Relaxed structures: UPb2TeO8

One point defect at a time was put into UPb2TeO8: O vacancy (site 1 of 4); O vacancy (site 2 of 4); O vacancy (site 4 of 4). The perfect cell has 24 atoms. In each cell the atoms and the lattice relaxed.

UPb2TeO8 (P21/c), relaxed in HSE06:
{"group": "P2_1/c", "cell": {"a": 5.799, "b": 7.836, "c": 7.97, "beta": 90.07}, "sites": [["O", "4e", 0.1078, 0.0258, 0.7294], ["O", "4e", 0.1246, 0.7288, 0.9945], ["O", "4e", 0.2886, 0.0628, 0.0599], ["O", "4e", 0.2975, 0.0799, 0.4333], ["Pb", "4e", 0.4921, 0.1623, 0.6789], ["Te", "2c", 0, 0, 0.5], ["U", "2a", 0, 0, 0]]}

UPb2TeO8 (P21/c), relaxed in r2SCAN+rVV10:
{"group": "P2_1/c", "cell": {"a": 5.717, "b": 7.764, "c": 7.926, "beta": 91.1}, "sites": [["O", "4e", 0.1113, 0.0282, 0.7327], ["O", "4e", 0.1338, 0.7307, 0.9969], ["O", "4e", 0.2971, 0.0851, 0.4341], ["O", "4e", 0.2977, 0.067, 0.0681], ["Pb", "4e", 0.4982, 0.1674, 0.6898], ["Te", "2c", 0, 0, 0.5], ["U", "2a", 0, 0, 0]]}

A neutral O vacancy (site 1 of 4) in UPb2TeO8 (P21/c), 24-atom cell, relaxed in HSE06:
23
Lattice="5.9262 -0.0665 0.0107 -0.0901 7.8684 0.0091 -0.0863 0.0112 7.9648" pbc="T T T"
U 5.767 7.782 0.199
O 1.631 0.483 0.442
O 4.122 4.412 0.489
Pb 2.743 2.675 1.424
O 0.571 3.73 1.765
O 5.294 7.606 2.322
Pb 2.851 6.57 2.679
O 1.809 0.643 3.426
O 4.149 4.406 3.487
U 5.826 3.881 3.947
O 5.028 1.817 4.016
O 0.694 5.998 3.966
Te -0.054 7.853 4.157
O 1.568 3.404 4.4
O 3.963 7.158 4.558
Pb 3.099 1.322 5.205
O 5.131 4.07 6.111
Pb 2.95 5.155 6.509
O 1.599 3.386 7.402
O 4.008 7.311 7.729
O 5.162 2.02 7.933
Te 5.776 3.872 7.922
O 0.461 5.793 7.867

A neutral O vacancy (site 1 of 4) in UPb2TeO8 (P21/c), 24-atom cell, relaxed in PBEsol:
23
Lattice="5.8407 -0.0606 -0.0229 -0.0817 7.8131 0.0087 -0.1301 0.0103 7.8722" pbc="T T T"
U 5.695 7.736 0.122
O 1.659 0.54 0.443
O 4.056 4.44 0.478
Pb 2.759 2.614 1.469
O 0.595 3.703 1.792
O 5.182 7.518 2.23
Pb 2.832 6.499 2.546
O 1.755 0.675 3.367
O 4.017 4.411 3.36
O 4.91 1.825 3.933
U 5.729 3.859 3.878
O 0.708 5.927 3.967
Te -0.072 7.802 4.134
O 1.59 3.338 4.424
O 3.881 7.075 4.5
Pb 2.985 1.352 5.213
O 4.993 4.052 5.977
Pb 2.827 5.169 6.33
O 1.545 3.315 7.304
O 3.869 7.219 7.513
O 4.969 1.989 7.826
Te 5.654 3.854 7.807
O 0.481 5.783 7.765

A neutral O vacancy (site 1 of 4) in UPb2TeO8 (P21/c), 24-atom cell, relaxed in r2SCAN:
23
Lattice="5.8759 -0.0571 -0.0264 -0.0773 7.8421 0.0064 -0.1354 0.0078 7.9066" pbc="T T T"
U 5.735 7.768 0.127
O 1.656 0.525 0.436
O 4.094 4.44 0.465
Pb 2.771 2.642 1.445
O 0.586 3.711 1.775
O 5.226 7.564 2.254
Pb 2.843 6.536 2.571
O 1.751 0.66 3.4
O 4.057 4.416 3.385
U 5.763 3.873 3.886
O 4.945 1.82 3.954
O 0.693 5.962 3.969
Te -0.073 7.825 4.151
O 1.585 3.366 4.417
O 3.912 7.117 4.498
Pb 3.011 1.345 5.215
O 5.036 4.071 6.014
Pb 2.851 5.175 6.379
O 1.545 3.345 7.338
O 3.907 7.263 7.563
O 5.024 2.015 7.843
Te 5.686 3.868 7.832
O 0.462 5.782 7.806

A neutral O vacancy (site 1 of 4) in UPb2TeO8 (P21/c), 24-atom cell, relaxed in r2SCAN+rVV10:
23
Lattice="5.8121 -0.0512 -0.0341 -0.0689 7.7996 0.0051 -0.1447 0.0063 7.8316" pbc="T T T"
U 5.685 7.732 0.099
O 1.659 0.529 0.422
O 4.054 4.453 0.467
Pb 2.785 2.616 1.45
O 0.607 3.702 1.766
O 5.169 7.509 2.219
Pb 2.815 6.5 2.505
O 3.995 4.399 3.328
O 1.716 0.674 3.371
U 5.701 3.855 3.841
O 4.871 1.806 3.904
O 0.704 5.929 3.959
Te -0.075 7.785 4.134
O 1.589 3.345 4.393
O 3.865 7.063 4.457
Pb 2.953 1.349 5.21
O 4.957 4.044 5.939
Pb 2.783 5.169 6.277
O 1.525 3.297 7.252
O 3.847 7.225 7.464
Te 5.62 3.853 7.748
O 0.485 5.748 7.708
O 4.928 2.013 7.775

A neutral O vacancy (site 2 of 4) in UPb2TeO8 (P21/c), 24-atom cell, relaxed in HSE06:
23
Lattice="5.9138 0.0096 0.1161 0.0126 7.8166 0.0358 0.06 0.0366 7.9904" pbc="T T T"
Te 0.082 4.071 0.026
U 5.846 0.168 0.128
O 5.315 2.271 0.213
O 1.639 0.388 0.465
O 4.078 4.572 0.66
Pb 2.927 2.725 1.457
O 0.735 3.762 1.913
O 5.348 7.582 2.291
Pb 3.081 6.512 2.717
O 1.748 0.597 3.515
O 4.259 4.384 3.582
O 0.756 6.012 4.001
U 5.937 3.891 4.112
O 5.199 1.751 4.152
Te 5.942 7.794 4.156
O 1.697 3.398 4.538
O 4.202 7.166 4.647
Pb 2.878 1.294 5.431
O 0.598 0.155 5.871
O 5.22 4.103 6.189
Pb 3.194 5.088 6.606
O 1.908 3.282 7.467
O 4.245 7.598 7.696

A neutral O vacancy (site 2 of 4) in UPb2TeO8 (P21/c), 24-atom cell, relaxed in PBEsol:
23
Lattice="5.8408 -0.01 0.0552 -0.0133 7.6997 0.0234 -0.0222 0.0237 7.9538" pbc="T T T"
Te 0.067 4.028 0.014
U 5.78 0.106 0.067
O 5.188 2.183 0.157
O 1.672 0.369 0.532
O 4.003 4.535 0.597
Pb 2.91 2.635 1.474
O 0.725 3.711 1.93
O 5.203 7.419 2.178
Pb 2.967 6.357 2.586
O 4.108 4.323 3.427
O 1.691 0.647 3.481
U 5.819 3.816 4.026
O 0.752 5.898 3.994
O 5.03 1.74 4.058
Te 5.802 7.662 4.066
O 1.688 3.343 4.592
O 4.079 6.988 4.576
Pb 2.804 1.319 5.466
O 0.57 0.18 5.878
O 5.066 4.032 6.068
Pb 3.018 5.047 6.459
O 1.78 3.17 7.411
O 4.058 7.358 7.505

A neutral O vacancy (site 2 of 4) in UPb2TeO8 (P21/c), 24-atom cell, relaxed in r2SCAN:
23
Lattice="5.8733 0.0012 0.0565 0.0015 7.7398 0.0228 -0.0207 0.023 7.9791" pbc="T T T"
Te 0.068 4.052 0.022
U 5.817 0.126 0.066
O 5.242 2.223 0.158
O 1.674 0.377 0.502
O 4.033 4.54 0.599
Pb 2.924 2.66 1.46
O 0.72 3.73 1.922
O 5.269 7.467 2.201
Pb 3.005 6.409 2.61
O 1.695 0.629 3.501
O 4.149 4.352 3.468
U 5.855 3.845 4.044
O 0.749 5.941 4.008
O 5.082 1.741 4.066
Te 5.852 7.71 4.076
O 1.687 3.357 4.583
O 4.127 7.053 4.575
Pb 2.823 1.309 5.454
O 0.559 0.179 5.874
O 5.101 4.058 6.109
Pb 3.051 5.062 6.502
O 1.786 3.217 7.446
O 4.115 7.417 7.559

A neutral O vacancy (site 2 of 4) in UPb2TeO8 (P21/c), 24-atom cell, relaxed in r2SCAN+rVV10:
23
Lattice="5.813 -0.0056 0.0366 -0.0076 7.6644 0.0193 -0.0475 0.0192 7.9404" pbc="T T T"
U 5.764 0.101 0.045
Te 0.064 4.028 0.017
O 5.167 2.19 0.151
O 1.681 0.364 0.508
O 3.985 4.513 0.582
Pb 2.907 2.611 1.464
O 0.716 3.714 1.914
O 5.197 7.358 2.164
Pb 2.934 6.327 2.551
O 4.073 4.301 3.413
O 1.665 0.652 3.474
O 4.98 1.718 4.006
U 5.779 3.8 4.003
O 0.757 5.879 4.009
Te 5.77 7.626 4.033
O 4.061 6.948 4.539
O 1.671 3.327 4.576
Pb 2.798 1.309 5.451
O 0.541 0.196 5.847
O 5.007 4.006 6.058
Pb 2.962 5.034 6.434
O 1.729 3.162 7.4
O 4.026 7.315 7.484

A neutral O vacancy (site 4 of 4) in UPb2TeO8 (P21/c), 24-atom cell, relaxed in HSE06:
23
Lattice="5.6954 0.0446 0.0242 0.0603 7.8625 -0.0092 -0.0628 -0.0101 8.0147" pbc="T T T"
O 3.979 4.67 0.571
O 1.62 0.511 0.679
Pb 2.823 2.698 1.461
O 0.572 3.682 1.816
O 5.029 7.553 1.978
Pb 3.114 6.436 2.378
O 4.011 4.589 3.545
U 5.68 3.945 4.045
Te 0.132 7.834 4.027
O 0.713 5.925 4.1
O 4.834 2.012 4.162
O 1.641 3.194 4.43
O 4.035 7.413 4.449
Pb 3.081 1.471 5.715
O 0.628 0.199 5.937
O 5.008 4.177 6.219
Pb 2.808 5.286 6.514
O 4.029 7.397 7.378
O 1.657 3.262 7.481
O 4.828 2.189 8.021
Te 5.633 3.966 8.03
O 0.717 5.688 7.959
U 5.691 7.88 8.024

A neutral O vacancy (site 4 of 4) in UPb2TeO8 (P21/c), 24-atom cell, relaxed in PBEsol:
23
Lattice="5.61 0.0375 0.0211 0.0502 7.7948 -0.0269 -0.0659 -0.028 7.9669" pbc="T T T"
U 0.011 0.003 0.007
O 4.808 2.154 0.027
O 3.921 4.664 0.549
O 1.648 0.565 0.773
Pb 2.832 2.649 1.572
O 0.617 3.681 1.82
O 4.919 7.505 1.962
Pb 2.953 6.309 2.277
O 3.883 4.536 3.469
Te 0 -0.011 3.972
O 4.724 1.959 4.01
U 5.597 3.873 3.995
O 0.756 5.8 4.05
O 1.664 3.015 4.37
O 3.914 7.269 4.446
Pb 2.86 1.497 5.832
O 0.681 0.246 5.956
O 4.932 4.117 6.131
Pb 2.803 5.319 6.327
O 3.908 7.275 7.301
O 1.665 3.181 7.403
Te -0.04 3.884 7.943
O 0.765 5.672 7.892

A neutral O vacancy (site 4 of 4) in UPb2TeO8 (P21/c), 24-atom cell, relaxed in r2SCAN:
23
Lattice="5.642 0.035 0.0193 0.0468 7.8227 -0.0208 -0.0689 -0.0217 8.0059" pbc="T T T"
O 4.837 2.169 0.025
O 3.948 4.661 0.556
O 1.645 0.554 0.714
Pb 2.831 2.662 1.546
O 0.602 3.687 1.816
O 4.956 7.52 1.973
Pb 3.002 6.352 2.324
O 3.916 4.554 3.495
Te 0.023 -0.003 4.001
U 5.623 3.898 4.023
O 4.769 1.97 4.059
O 0.725 5.852 4.087
O 1.661 3.08 4.419
O 3.961 7.321 4.453
Pb 2.887 1.493 5.826
O 0.66 0.247 5.949
O 4.957 4.127 6.187
Pb 2.806 5.306 6.406
O 3.934 7.304 7.348
O 1.652 3.201 7.455
O 0.742 5.671 7.931
Te 5.59 3.93 8.009
U -0.018 7.793 7.983

A neutral O vacancy (site 4 of 4) in UPb2TeO8 (P21/c), 24-atom cell, relaxed in r2SCAN+rVV10:
23
Lattice="5.5826 0.0214 0.0174 0.0278 7.7847 -0.0182 -0.0709 -0.0189 7.9672" pbc="T T T"
O 4.772 2.142 0.048
U 0.033 7.78 -0.017
O 3.896 4.635 0.561
O 1.645 0.556 0.731
Pb 2.812 2.63 1.586
O 0.608 3.695 1.815
O 4.883 7.456 1.975
Pb 2.913 6.289 2.263
O 3.846 4.529 3.48
Te 0.017 0.002 3.971
O 4.694 1.943 3.991
U 5.554 3.867 4
O 0.735 5.819 4.086
O 1.647 3.049 4.399
O 3.895 7.255 4.451
Pb 2.848 1.506 5.836
O 0.656 0.27 5.934
O 4.88 4.08 6.15
Pb 2.758 5.308 6.299
O 3.851 7.249 7.322
O 1.628 3.172 7.414
O 0.739 5.655 7.876
Te 5.523 3.904 7.969
